Relaxed structures: Na2S

Superlattices of Na2S and Na2Se were built with (110) interfaces. Each has n planes of S and then n of Se, and n was varied. Each stands free: its atoms and lattice relaxed, so the two kinds of layer share one in-plane lattice. The two pure crystals are given unstrained, in the same structure.

Na2S (Fm-3m), relaxed in PBEsol (VASP):
{"group": "Fm-3m", "cell": {"a": 6.492}, "sites": [["Na", "8c", 0.25, 0.25, 0.25], ["S", "4a", 0, 0, 0]]}

Na4SeS (P4/mmm), 1 + 1 superlattice, relaxed in PBEsol (VASP):
{"group": "P4/mmm", "cell": {"a": 4.685, "c": 6.638}, "sites": [["Na", "4i", 0, 0.5, 0.2572], ["S", "1d", 0.5, 0.5, 0.5], ["Se", "1a", 0, 0, 0]]}

Na4SeS (P4/mmm), 1 + 1 superlattice, relaxed in LDA (ABINIT):
{"group": "P4/mmm", "cell": {"a": 4.605, "c": 6.525}, "sites": [["Na", "4i", 0, 0.5, 0.2573], ["S", "1d", 0.5, 0.5, 0.5], ["Se", "1a", 0, 0, 0]]}

Na2Se (Fm-3m), relaxed in PBEsol (VASP):
{"group": "Fm-3m", "cell": {"a": 6.761}, "sites": [["Na", "8c", 0.25, 0.25, 0.25], ["Se", "4a", 0, 0, 0]]}
